Relaxed structures: PbFCl

In PbFCl, every Cl atom was replaced by Br or I. Each began in the structure of PbFCl, and the atoms and the lattice relaxed within its symmetry.

PbFBr (P4/nmm), relaxed in PBE (Quantum ESPRESSO):
{"group": "P4/nmm", "origin": 2, "cell": {"a": 4.156, "c": 8.33}, "sites": [["Br", "2c", 0.25, 0.25, 0.3381], ["F", "2a", 0.25, 0.75, 0], ["Pb", "2c", 0.25, 0.25, 0.8188]]}

PbFI (P4/nmm), relaxed in PBE (Quantum ESPRESSO) (doubtful):
{"group": "P4/nmm", "origin": 2, "cell": {"a": 4.224, "c": 10.094}, "sites": [["F", "2a", 0.25, 0.75, 0], ["I", "2c", 0.25, 0.25, 0.3086], ["Pb", "2c", 0.25, 0.25, 0.8529]]}

PbFBr (P4/nmm), held on the lattice of PbFCl, relaxed in PBE (Quantum ESPRESSO):
{"group": "P4/nmm", "origin": 2, "cell": {"a": 4.142, "c": 7.378}, "sites": [["Br", "2c", 0.25, 0.25, 0.3565], ["F", "2a", 0.25, 0.75, 0], ["Pb", "2c", 0.25, 0.25, 0.8013]]}
